Relaxed structures: VCo3

Films of VCo3 with (0001) faces were cut to different thicknesses. Each has the bulk's composition, and bare surfaces. The in-plane lattice was held at the bulk's, and all atoms relaxed.

VCo3 (R-3m), relaxed in r2SCAN:
{"group": "R-3m", "cell": {"a": 4.931, "c": 17.955}, "sites": [["Co", "9e", 0, 0.5, 0], ["Co", "18h", 0.0081, 0.5041, 0.2227], ["V", "3a", 0, 0, 0], ["V", "6c", 0, 0, 0.2187]]}

VCo3 (R-3m), relaxed in PBEsol:
{"group": "R-3m", "cell": {"a": 4.917, "c": 17.901}, "sites": [["Co", "9e", 0, 0.5, 0], ["Co", "18h", 0.0079, 0.5039, 0.2226], ["V", "3a", 0, 0, 0], ["V", "6c", 0, 0, 0.2187]]}

The (0001) surface of VCo3 (R-3m), 8.0 Å film, spin-polarized, relaxed in r2SCAN (doubtful):
16
Lattice="4.9305 0 0 -2.4653 4.27 0 0 0 18.9668" pbc="T T F"
Co 0 1.424 6.457
V 2.465 1.423 6.484
Co -1.232 3.558 6.457
Co 1.232 3.558 6.457
Co 1.211 0.699 8.433
Co 3.72 0.699 8.433
Co 2.465 2.872 8.433
V 0 2.847 8.451
Co 0 1.398 10.534
V 2.465 1.423 10.516
Co -1.255 3.571 10.534
Co 1.255 3.571 10.534
Co 1.233 0.712 12.51
Co 3.697 0.712 12.51
V 0 2.847 12.483
Co 2.465 2.846 12.51

The (0001) surface of VCo3 (R-3m), 8.0 Å film, spin-polarized, relaxed in PBEsol (doubtful):
16
Lattice="4.9169 0 0 -2.4585 4.2582 0 0 0 18.9668" pbc="T T F"
Co 0 1.426 6.506
Co -1.224 3.545 6.506
Co 1.224 3.545 6.506
V 2.458 1.419 6.615
Co 1.215 0.701 8.469
Co 3.702 0.701 8.469
V 0 2.839 8.458
Co 2.458 2.855 8.469
Co 0 1.403 10.498
V 2.458 1.419 10.509
Co -1.244 3.557 10.498
Co 1.244 3.557 10.498
V 0 2.839 12.352
Co 1.235 0.713 12.461
Co 3.682 0.713 12.461
Co 2.458 2.833 12.461

The (0001) surface of VCo3 (R-3m), 13.9 Å film, spin-polarized, relaxed in r2SCAN (doubtful):
28
Lattice="4.9305 0 0 -2.4653 4.27 0 0 0 24.9336" pbc="T T F"
Co 0 1.426 6.402
V 2.465 1.423 6.435
Co -1.231 3.557 6.402
Co 1.231 3.557 6.402
Co 1.215 0.702 8.374
Co 3.715 0.702 8.374
Co 2.465 2.867 8.374
V 0 2.847 8.47
Co 0 1.392 10.441
V 2.465 1.423 10.422
Co -1.26 3.574 10.441
Co 1.26 3.574 10.441
Co 1.233 0.712 12.467
Co 3.698 0.712 12.467
V 0 2.847 12.467
Co 2.465 2.847 12.467
V 0 0 14.512
Co 2.465 0.032 14.493
Co 1.26 2.119 14.493
Co 3.67 2.119 14.493
V 0 2.847 16.464
Co 1.25 0.722 16.56
Co 3.681 0.722 16.56
Co 2.465 2.827 16.56
V 0 0 18.499
Co -1.231 2.136 18.532
Co 1.231 2.136 18.532
Co 0 4.268 18.532

The (0001) surface of VCo3 (R-3m), 13.9 Å film, spin-polarized, relaxed in PBEsol (doubtful):
28
Lattice="4.9169 0 0 -2.4585 4.2582 0 0 0 24.9336" pbc="T T F"
Co 0 1.425 6.509
Co -1.224 3.546 6.509
Co 1.224 3.546 6.509
V 2.458 1.419 6.609
Co 1.211 0.699 8.463
Co 3.706 0.699 8.463
V 0 2.839 8.523
Co 2.458 2.86 8.463
V 2.458 1.419 10.447
Co 0 1.384 10.481
Co -1.26 3.566 10.481
Co 1.26 3.566 10.481
Co 1.229 0.71 12.467
Co 3.688 0.71 12.467
V 0 2.839 12.467
Co 2.458 2.839 12.467
V 0 0 14.487
Co 2.458 0.035 14.453
Co 1.26 2.112 14.453
Co 3.657 2.112 14.453
V 0 2.839 16.41
Co 1.248 0.72 16.471
Co 3.669 0.72 16.471
Co 2.458 2.818 16.471
V 0 0 18.325
Co -1.224 2.132 18.424
Co 1.224 2.132 18.424
Co 0 4.253 18.424

The (0001) surface of VCo3 (R-3m), 19.9 Å film, spin-polarized, relaxed in r2SCAN (doubtful):
40
Lattice="4.9305 0 0 -2.4653 4.27 0 0 0 30.9004" pbc="T T F"
Co 0 1.425 6.331
Co -1.231 3.558 6.331
Co 1.231 3.558 6.331
V 2.465 1.423 6.361
Co 1.214 0.701 8.303
Co 3.717 0.701 8.303
Co 2.465 2.869 8.303
V 0 2.847 8.386
Co 0 1.391 10.378
V 2.465 1.423 10.366
Co -1.26 3.574 10.378
Co 1.26 3.574 10.378
Co 1.231 0.711 12.397
Co 3.7 0.711 12.397
V 0 2.847 12.403
Co 2.465 2.849 12.397
Co 2.465 0.03 14.432
Co 1.259 2.12 14.432
Co 3.672 2.12 14.432
V 0 0 14.509
V 0 2.847 16.392
Co 1.259 0.727 16.468
Co 3.672 0.727 16.468
Co 2.465 2.816 16.468
V 0 0 18.497
Co -1.231 2.136 18.504
Co 1.231 2.136 18.504
Co 0 4.268 18.504
V 2.465 1.423 20.534
Co 0 1.455 20.522
Co -1.205 3.542 20.522
Co 1.205 3.542 20.522
V 0 0 22.515
Co -1.214 2.146 22.597
Co 1.214 2.146 22.597
Co 0 4.248 22.597
V 2.465 1.423 24.539
Co 0 1.422 24.57
Co -1.234 3.559 24.57
Co 1.234 3.559 24.57

The (0001) surface of VCo3 (R-3m), 19.9 Å film, spin-polarized, relaxed in PBEsol (doubtful):
40
Lattice="4.9169 0 0 -2.4585 4.2582 0 0 0 30.9004" pbc="T T F"
Co 0 1.424 6.503
Co -1.225 3.546 6.503
Co 1.225 3.546 6.503
V 2.458 1.419 6.604
Co 1.212 0.7 8.457
Co 3.705 0.7 8.457
V 0 2.839 8.527
Co 2.458 2.858 8.457
Co 0 1.387 10.477
V 2.458 1.419 10.461
Co -1.258 3.565 10.477
Co 1.258 3.565 10.477
Co 1.228 0.709 12.469
Co 3.689 0.709 12.469
V 0 2.839 12.452
Co 2.458 2.841 12.469
Co 2.458 0.034 14.448
Co 1.259 2.112 14.448
Co 3.658 2.112 14.448
V 0 0 14.529
V 0 2.839 16.371
Co 1.259 0.727 16.453
Co 3.658 0.727 16.453
Co 2.458 2.805 16.453
V 0 0 18.449
Co -1.228 2.13 18.432
Co 1.228 2.13 18.432
Co 0 4.256 18.432
V 2.458 1.419 20.44
Co 0 1.452 20.424
Co -1.201 3.532 20.424
Co 1.201 3.532 20.424
V 0 0 22.373
Co -1.212 2.139 22.444
Co 1.212 2.139 22.444
Co 0 4.238 22.444
V 2.458 1.419 24.297
Co 0 1.415 24.398
Co -1.233 3.551 24.398
Co 1.233 3.551 24.398
